Relaxed structures: MgF2

In strained MgF2, one Mg atom in 8 was replaced by Cu, Ag or Sb. All runs used one cell of 24 atoms, in which the atoms and the lattice normal to the strained plane relaxed.

MgF2 (P42/mnm), under -2.4% of biaxial strain in the (001) plane, relaxed in PBEsol (VASP):
{"group": "P4_2/mnm", "cell": {"a": 4.514, "c": 3.106}, "sites": [["F", "4g", 0.196, 0.196, 0.5], ["Mg", "2a", 0, 0, 0]]}

Cu substituting for Mg in MgF2 (P42/mnm), under -2.4% of biaxial strain in the (001) plane, 1 in 8, spin-polarized, relaxed in PBEsol (VASP):
{"group": "Immm", "cell": {"a": 6.384, "b": 6.384, "c": 12.511}, "sites": [["Cu", "2d", 0, 0.5, 0], ["F", "4e", 0.1958, 0, 0], ["F", "4f", 0.1964, 0, 0.5], ["F", "8l", 0, 0.3023, 0.1294], ["F", "8l", 0, 0.3035, 0.3759], ["F", "8m", 0.196, 0, 0.2493], ["Mg", "2b", 0, 0.5, 0.5], ["Mg", "4i", 0, 0, 0.1243], ["Mg", "4i", 0, 0, 0.3729], ["Mg", "4j", 0, 0.5, 0.2513]]}

Ag substituting for Mg in MgF2 (P42/mnm), under -2.4% of biaxial strain in the (001) plane, 1 in 8, spin-polarized, relaxed in PBEsol (VASP):
{"group": "Immm", "cell": {"a": 6.384, "b": 6.384, "c": 12.844}, "sites": [["Ag", "2d", 0, 0.5, 0], ["F", "4e", 0.1932, 0, 0], ["F", "4f", 0.1831, 0, 0.5], ["F", "8l", 0, 0.2966, 0.1418], ["F", "8l", 0, 0.3039, 0.3781], ["F", "8m", 0.1963, 0, 0.2496], ["Mg", "2b", 0, 0.5, 0.5], ["Mg", "4i", 0, 0, 0.1258], ["Mg", "4i", 0, 0, 0.3693], ["Mg", "4j", 0, 0.5, 0.2562]]}

Sb substituting for Mg in MgF2 (P42/mnm), under -2.4% of biaxial strain in the (001) plane, 1 in 8, spin-polarized, relaxed in PBEsol (VASP):
24
Lattice="4.5144 -4.5144 0 4.5144 4.5144 0 -4.5144 0 6.5598" pbc="T T T"
F 3.2 -1.445 0.046
F 5.811 1.448 0.046
F 3.612 -3.668 1.638
Mg 2.249 -2.257 1.638
F 0.885 -0.847 1.638
F 5.515 -0.518 1.638
F 3.494 0.523 1.638
Sb 2.241 2.255 1.638
F 1.297 -3.067 3.23
F 3.2 -1.445 3.229
Mg -0.009 -0.001 3.291
Mg 4.505 0.002 3.365
F 1.479 1.211 3.601
F 3.022 3.298 3.599
Mg 2.249 -2.257 4.769
F 0.81 -0.943 4.906
F -0.826 0.943 4.902
F 3.688 0.943 4.933
F 0.81 3.571 4.929
Mg 2.249 2.258 5.066
F 3.022 -1.216 6.236
F -3.035 1.211 6.234
Mg -0.01 0.002 6.47
Mg 4.506 -0.001 6.545
